BaCuCoF7 (C2)

The starting structure is that of BaCuFeF7 (C2), with Fe replaced by Co.

Method
VASP relaxed the atoms and the lattice in PBE+U, with PBE PAW potentials (F, Co, Cu, Ba_sv_GW), a 520 eV cutoff, Gaussian smearing of 0.05 eV, U = 3.32 eV on Co d and 3×3×5 k-points along the computed cell's own vectors. r2SCAN was run once at that geometry, with no U, from the same starting spins. The spins are collinear and spin–orbit coupling is left out, so no moment has an orbital part. An atom's moment is the part within a sphere round it, so the atoms' moments needn't add up to the cell's. In a test, such moments on V to Ni lay typically 0.2 to 0.4 μB from measured ordered moments. In a test, a search of spin orders like the one below ended with antiparallel spins for three in four known antiferromagnets, and with parallel ones for seven in eight ferromagnets.

Computing times, on virtual CPUs of a shared Intel Xeon server
Method | k-points | Work | Runs | Total CPU time
PBE+U (VASP) | 3×3×5 | 1 cell of 20 atoms, relaxed | 24 | 32 h
r2SCAN (VASP) | 3×3×5 | 1 cell of 20 atoms, fixed geometry | 1 | 14 h
A total includes any relaxation, mostly from another method's geometry, and further runs for band edges, spin states, other properties or references, whose cells and meshes can differ.

The PBE+U formation energy is against the pure elements, each relaxed by the same method but with no U on Co. It includes the fitted corrections of Wang et al. (2021) that the Materials Project uses: −0.462 eV for each F and −1.638 eV for each Co. In a test on known compounds, such values lay typically 0.05 eV per atom from measured enthalpies, and over 0.18 in one case of ten. It doesn't show whether the crystal is stable against other compounds.

Structure
The crystal is monoclinic (C2). Its 20-atom cell in POSCAR format:
BaCuCoF7
1.0
5.3888 -4.9907 0.044
5.3888 4.9907 0.044
-2.694 0 5.1148
F Co Cu Ba
14 2 2 2
Direct
0.6718 0.5949 0.2725
0.4051 0.3282 0.7275
0.3317 0.4153 0.2271
0.5847 0.6683 0.7729
0.0314 0.4698 0.4499
0.5302 0.9686 0.5501
0.9764 0.5045 0.9902
0.4955 0.0236 0.0098
0.8267 0.9238 0.247
0.0762 0.1733 0.753
0.1759 0.0904 0.2182
0.9096 0.8241 0.7818
0.1838 0.8162 0.5
0.8081 0.1919 0
0.079 0.2973 0.1164
0.7027 0.921 0.8836
0.9203 0.7084 0.3697
0.2916 0.0797 0.6303
0.6769 0.3231 0.5
0.3225 0.6775 0

Spin moments in μB, in the same order of atoms:
PBE+U: 0.08 −0.08 0.10 −0.10 0.12 −0.12 0.12 −0.12 −0.02 0.02 0.18 −0.18 0.00 0.00 3.23 −3.23 0.65 −0.65 0.00 0.00
r2SCAN: 0.07 −0.07 0.11 −0.11 0.12 −0.12 0.13 −0.14 −0.03 0.03 0.20 −0.20 0.00 0.00 3.20 −3.20 0.73 −0.73 0.00 0.00

Results
Net spin moment of the 20-atom cell: PBE+U gives 0.00 μB, r2SCAN gives 0.00 μB
Formation energy: PBE+U gives −2.725 eV/atom
Volume: PBE+U gives 13.81 Å³ per atom

In PBE+U the state given has antiparallel spins that cancel, and a gap at the computed k-points. Its spins started with sizes of 4 μB on Co and 1 μB on Cu. The crystal was first relaxed from a start with parallel spins, and two other patterns of signs were then tried at that geometry. The lower lay 5 meV per atom of Co or Cu below the first state, so it was relaxed in its turn and is the one given. The first had parallel spins, with a net moment of 10.00 μB for this cell. So small a difference leaves the true order open. The same was done from low starting moments on Co, which ended 41 meV per atom higher, with no moment on Co. The relaxation kept the symmetry of the atoms and their starting spins. Any distortions of under 0.02 Å were then averaged out.